Relaxed structures: W4Se7Te

Biaxial strain was applied to W4Se7Te in the (0001) plane. Positive strain is tensile. The atoms and the rest of the lattice relaxed, so that the only stress is the imposed one.

W4Se7Te (P3m1), -3% biaxial strain in the (0001) plane, relaxed in PBE+D3(BJ) (VASP):
{"group": "P3m1", "cell": {"a": 3.207, "c": 26.141}, "sites": [["Se", "1a", 0, 0, 0.0537], ["Se", "1a", 0, 0, 0.5604], ["Se", "1a", 0, 0, 0.6916], ["Se", "1c", "2/3", "1/3", 0.3136], ["Se", "1c", "2/3", "1/3", 0.4448], ["Se", "1c", "2/3", "1/3", 0.8071], ["Se", "1c", "2/3", "1/3", 0.9383], ["Te", "1a", 0, 0, 0.194], ["W", "1a", 0, 0, 0.3792], ["W", "1a", 0, 0, 0.8727], ["W", "1c", "2/3", "1/3", 0.1188], ["W", "1c", "2/3", "1/3", 0.6259]]}

W4Se7Te (P3m1), -1.5% biaxial strain in the (0001) plane, relaxed in PBE+D3(BJ) (VASP):
{"group": "P3m1", "cell": {"a": 3.257, "c": 25.98}, "sites": [["Se", "1a", 0, 0, 0.054], ["Se", "1a", 0, 0, 0.5607], ["Se", "1a", 0, 0, 0.6912], ["Se", "1c", "2/3", "1/3", 0.3139], ["Se", "1c", "2/3", "1/3", 0.4444], ["Se", "1c", "2/3", "1/3", 0.8075], ["Se", "1c", "2/3", "1/3", 0.938], ["Te", "1a", 0, 0, 0.1936], ["W", "1a", 0, 0, 0.3791], ["W", "1a", 0, 0, 0.8728], ["W", "1c", "2/3", "1/3", 0.1188], ["W", "1c", "2/3", "1/3", 0.626]]}

W4Se7Te (P3m1), +1.5% biaxial strain in the (0001) plane, relaxed in PBE+D3(BJ) (VASP):
{"group": "P3m1", "cell": {"a": 3.356, "c": 25.675}, "sites": [["Se", "1a", 0, 0, 0.0547], ["Se", "1a", 0, 0, 0.5614], ["Se", "1a", 0, 0, 0.6906], ["Se", "1c", "2/3", "1/3", 0.3145], ["Se", "1c", "2/3", "1/3", 0.4437], ["Se", "1c", "2/3", "1/3", 0.8083], ["Se", "1c", "2/3", "1/3", 0.9375], ["Te", "1a", 0, 0, 0.1927], ["W", "1a", 0, 0, 0.3791], ["W", "1a", 0, 0, 0.8728], ["W", "1c", "2/3", "1/3", 0.1188], ["W", "1c", "2/3", "1/3", 0.626]]}

W4Se7Te (P3m1), +3% biaxial strain in the (0001) plane, relaxed in PBE+D3(BJ) (VASP):
{"group": "P3m1", "cell": {"a": 3.406, "c": 25.532}, "sites": [["Se", "1a", 0, 0, 0.0551], ["Se", "1a", 0, 0, 0.5617], ["Se", "1a", 0, 0, 0.6903], ["Se", "1c", "2/3", "1/3", 0.3148], ["Se", "1c", "2/3", "1/3", 0.4434], ["Se", "1c", "2/3", "1/3", 0.8086], ["Se", "1c", "2/3", "1/3", 0.9372], ["Te", "1a", 0, 0, 0.1923], ["W", "1a", 0, 0, 0.3791], ["W", "1a", 0, 0, 0.8729], ["W", "1c", "2/3", "1/3", 0.1188], ["W", "1c", "2/3", "1/3", 0.626]]}

W4Se7Te (P3m1), +3% biaxial strain in the (0001) plane, other dimensions held, relaxed in PBE+D3(BJ) (VASP):
{"group": "P3m1", "cell": {"a": 3.406, "c": 25.824}, "sites": [["Se", "1a", 0, 0, 0.0559], ["Se", "1a", 0, 0, 0.5623], ["Se", "1a", 0, 0, 0.6896], ["Se", "1c", "2/3", "1/3", 0.3153], ["Se", "1c", "2/3", "1/3", 0.4426], ["Se", "1c", "2/3", "1/3", 0.8094], ["Se", "1c", "2/3", "1/3", 0.9366], ["Te", "1a", 0, 0, 0.1917], ["W", "1a", 0, 0, 0.3789], ["W", "1a", 0, 0, 0.873], ["W", "1c", "2/3", "1/3", 0.1189], ["W", "1c", "2/3", "1/3", 0.6259]]}
